Computed properties of PtIrGeSi (Pmn21)

This crystal was modelled from PtPdGeSi (Pmn21; itself made from PtSi by substitution) by replacing Pd by Ir.

How was it computed?
We optimised the atoms and lattice with plane-wave PBE in VASP, keeping the symmetry. For comparison we relaxed it with the machine-learned potential MACE-MPA-0.

Computing times, on virtual CPUs of a shared server
Method | k-points | One run
PBE (VASP) | 10×6×6 | 2.4 min on 2 CPUs
r2SCAN (VASP) | 10×6×6 | 5.6 min on 4 CPUs
MACE-MPA-0 | n/a | under 1 s on 1 CPU
One run is the wall time to compute the 8-atom cell from scratch, at fixed geometry with those k-points, plus any analysis of its bands, orbitals and charges, which differs between methods.

The density of states is a broadened average over interpolated bands, and can be 20% or more from the value at the Fermi level itself.

Where are the atoms?
data_PtIrGeSi
_symmetry_space_group_name_H-M 'Pmn21'
_symmetry_Int_Tables_number 31
_cell_length_a 3.636
_cell_length_b 5.562
_cell_length_c 6.168
_cell_angle_alpha 90
_cell_angle_beta 90
_cell_angle_gamma 90
loop_
_atom_site_label
_atom_site_fract_x
_atom_site_fract_y
_atom_site_fract_z
Si1 0 0.932 0.4152
Ge1 0 0.4366 0.0811
Ir1 0 0.2393 0.7017
Pt1 0 0.7556 0.802

What does the calculation predict?
Formation energy (eV/atom): PBE gives −0.569, MACE-MPA-0 gives −0.570
Volume per atom (Å³): PBE gives 15.59, MACE-MPA-0 gives 15.54
Bulk modulus (GPa): MACE-MPA-0 gives 191
Density of states at E_F (states/eV per atom): PBE gives 0.15

It has no band gap in PBE, and the states at the Fermi level are mainly Ir d and Pt d.

What is known of its stability?
At 0 K, MACE-MPA-0 finds no imaginary vibration in a supercell of 64 atoms.